Relaxed structures: PdNiSi2

Films of PdNiSi2 with (010) faces were cut to different thicknesses. Each has the bulk's composition, and bare surfaces. Indices refer to the conventional cell of the ordered crystal (P21/m). The in-plane lattice was held at the bulk's, and all atoms relaxed.

PdNiSi2 (P21/m), relaxed in PBEsol (VASP):
{"group": "P2_1/m", "cell": {"a": 5.321, "b": 3.416, "c": 5.824, "beta": 90.47}, "sites": [["Ni", "2e", 0.0088, 0.25, 0.811], ["Pd", "2e", 0.4946, 0.75, 0.306], ["Si", "2e", 0.1594, 0.25, 0.4179], ["Si", "2e", 0.2973, 0.75, 0.9201]]}

The (010) surface of PdNiSi2 (P21/m), 3.4 Å film, relaxed in PBEsol (VASP):
8
Lattice="5.8241 0 0 -0.0435 5.3211 0 0 0 14.7079" pbc="T T F"
Si 2.626 0.89 6.595
Pd 4.03 2.746 6.591
Si 0.328 3.7 6.624
Ni 4.7 0.02 6.817
Ni 1.081 5.301 7.891
Si 5.453 1.621 8.084
Pd 1.751 2.575 8.117
Si 3.154 4.431 8.113

The (010) surface of PdNiSi2 (P21/m), 5.1 Å film, relaxed in PBEsol (VASP):
12
Lattice="5.8241 0 0 -0.0435 5.3211 0 0 0 16.4158" pbc="T T F"
Pd 4.007 2.728 6.521
Si 2.583 0.799 6.643
Si 0.352 3.752 6.618
Ni 4.714 0.059 6.848
Si 5.335 1.708 8.208
Pd 1.748 2.591 8.208
Si 3.295 4.324 8.208
Ni 1.037 5.307 8.208
Ni 4.714 0.059 9.568
Si 2.583 0.799 9.773
Si 0.352 3.752 9.798
Pd 4.007 2.728 9.895

The (010) surface of PdNiSi2 (P21/m), 6.8 Å film, relaxed in PBEsol (VASP):
16
Lattice="5.8241 0 0 -0.0435 5.3211 0 0 0 18.1237" pbc="T T F"
Si 2.563 0.793 6.592
Pd 4.031 2.727 6.561
Si 0.372 3.749 6.579
Ni 4.714 0.053 6.771
Si 5.346 1.628 8.206
Pd 1.754 2.617 8.176
Si 3.334 4.404 8.232
Ni 1.057 5.286 8.228
Ni 4.724 0.035 9.896
Si 2.447 0.918 9.892
Pd 4.026 2.704 9.948
Si 0.435 3.693 9.918
Ni 1.066 5.268 11.353
Si 5.408 1.572 11.544
Si 3.218 4.528 11.531
Pd 1.749 2.594 11.563
